Relaxed structures: CdCl2

Biaxial strain was applied to CdCl2 in the (0001) plane. Positive strain is tensile. The atoms and the rest of the lattice relaxed, so that the only stress is the imposed one.

CdCl2 (R-3m), +1% biaxial strain in the (0001) plane, relaxed in PBE+D3(BJ) (Quantum ESPRESSO):
{"group": "R-3m", "cell": {"a": 3.903, "c": 17.391}, "sites": [["Cd", "3a", 0, 0, 0], ["Cl", "6c", 0, 0, 0.2515]]}

CdCl2 (R-3m), +2% biaxial strain in the (0001) plane, relaxed in PBE+D3(BJ) (Quantum ESPRESSO):
{"group": "R-3m", "cell": {"a": 3.941, "c": 17.211}, "sites": [["Cd", "3a", 0, 0, 0], ["Cl", "6c", 0, 0, 0.2519]]}

CdCl2 (R-3m), +3% biaxial strain in the (0001) plane, relaxed in PBE+D3(BJ) (Quantum ESPRESSO):
{"group": "R-3m", "cell": {"a": 3.98, "c": 17.024}, "sites": [["Cd", "3a", 0, 0, 0], ["Cl", "6c", 0, 0, 0.2522]]}

CdCl2 (R-3m), +3% biaxial strain in the (0001) plane, other dimensions held, relaxed in PBE+D3(BJ) (Quantum ESPRESSO):
{"group": "R-3m", "cell": {"a": 3.98, "c": 17.568}, "sites": [["Cd", "3a", 0, 0, 0], ["Cl", "6c", 0, 0, 0.2542]]}
